Relaxed structures: VH4O2Cl2

In VH4O2Cl2, a fraction x of the Cl atoms was replaced by Br. Every composition used one cell of 9 atoms with 2 of these sites, and the atoms and the lattice relaxed.

VH4O2Cl2 (C2/m), spin-polarized, not the ground state, relaxed in PBEsol (our DFT code):
{"group": "C2/m", "cell": {"a": 7.313, "b": 8.61, "c": 3.6, "beta": 101.63}, "sites": [["Cl", "4i", 0.2328, 0, 0.5907], ["H", "8j", 0.0917, 0.3102, 0.1615], ["O", "4g", 0, 0.242, 0], ["V", "2a", 0, 0, 0]]}

VH4O2Cl2 (C2/m), spin-polarized, not the ground state, relaxed in HSE06 (our DFT code):
{"group": "C2/m", "cell": {"a": 7.863, "b": 8.736, "c": 3.674, "beta": 103.95}, "sites": [["Cl", "4i", 0.2242, 0, 0.6106], ["H", "8j", 0.0897, 0.3083, 0.1481], ["O", "4g", 0, 0.2426, 0], ["V", "2a", 0, 0, 0]]}

VH4O2BrCl (Cm), spin-polarized, not the ground state, relaxed in r2SCAN (our DFT code):
{"group": "Cm", "cell": {"a": 7.428, "b": 8.942, "c": 3.727, "beta": 99.06}, "sites": [["Br", "2a", 0.2465, 0, 0.5634], ["Cl", "2a", 0.2629, 0.5, 0.4245], ["H", "4b", 0.0837, 0.2988, 0.1605], ["H", "4b", 0.4174, 0.1969, 0.8464], ["O", "4b", 0.4983, 0.2635, 0.0028], ["V", "2a", 0.4919, 0.5, 0.9925]]}

VH4O2BrCl (Cm), spin-polarized, not the ground state, relaxed in HSE06 (our DFT code):
{"group": "Cm", "cell": {"a": 8.03, "b": 8.922, "c": 3.768, "beta": 103.66}, "sites": [["Br", "2a", 0.2693, 0.5, 0.3945], ["Cl", "2a", 0.2235, 0, 0.6124], ["H", "4b", 0.086, 0.304, 0.1436], ["H", "4b", 0.4119, 0.2003, 0.853], ["O", "4b", 0.0018, 0.2376, 0.9964], ["V", "2a", 0.0079, 0, 0.0073]]}

VH4O2Br2 (C2/m), spin-polarized, not the ground state, relaxed in PBEsol (our DFT code):
{"group": "C2/m", "cell": {"a": 8.823, "b": 8.706, "c": 3.792, "beta": 111.34}, "sites": [["Br", "4i", 0.2169, 0, 0.6821], ["H", "8j", 0.0956, 0.3061, 0.1145], ["O", "4g", 0, 0.2389, 0], ["V", "2a", 0, 0, 0]]}

VH4O2Br2 (C2/m), spin-polarized, not the ground state, relaxed in rMS-RPBEl (VASP):
{"group": "C2/m", "cell": {"a": 9.18, "b": 9.068, "c": 3.927, "beta": 109.86}, "sites": [["Br", "4i", 0.213, 0, 0.6659], ["H", "8j", 0.0889, 0.3011, 0.1156], ["O", "4g", 0, 0.2376, 0], ["V", "2a", 0, 0, 0]]}
